Computed properties of Mn4Ni3Pd (Im-3m)

Mn4Ni3Pd was built from MnZn (Pm-3m) by replacing 25% of the Zn by Pd in an ordered pattern, then replacing Zn by Ni.

Method
Structure relaxed by LDA in the program GPAW. Also run on that structure: AM05 (VASP). Relaxed separately: the machine-learned potential MACE-MPA-0.

Computing times, on virtual CPUs of a shared server
Method | k-points | One run
LDA (GPAW) | 5×5×5 | 5.9 min on 8 CPUs
AM05 (VASP) | 5×5×5 | not given
MACE-MPA-0 | n/a | 1.4 s on 1 CPU
One run is the wall time to compute the 16-atom cell from scratch, at fixed geometry with those k-points, plus any analysis of its bands, orbitals and charges, which differs between methods.

The density of states is a broadened average over interpolated bands, and can be 20% or more from the value at the Fermi level itself. The formation energy's elemental references include antiferromagnetic fcc Mn. Bulk Mn4Ni3Pd was computed with one antiparallel order, which can lower its symmetry. At its relaxed geometry under LDA, the parallel order ends about 90 meV per magnetic atom higher, and no other order was tried.

Structure
The crystal is cubic, Im-3m (No. 229), with a = 5.716 Å. Its sites are Mn 8c (1/4, 1/4, 1/4); Pd 2a (0, 0, 0); Ni 6b (0, 0, 1/2).

Properties
Property | LDA | MACE-MPA-0 | AM05
Formation energy (eV/atom) | 0.205 | −0.072 | n/a
Volume per atom (Å³) | 11.67 | 13.34 | n/a
Bulk modulus (GPa) | n/a | 163 | n/a
Density of states within 0.4 eV of E_F (states/eV per atom) | 0.91 | n/a | 0.81

It has no band gap in LDA, and the states at the Fermi level are mainly Mn d and Ni d.

Stability
At 0 K, MACE-MPA-0 finds no imaginary vibration at the zone centre. In LDA it is unstable against its elements.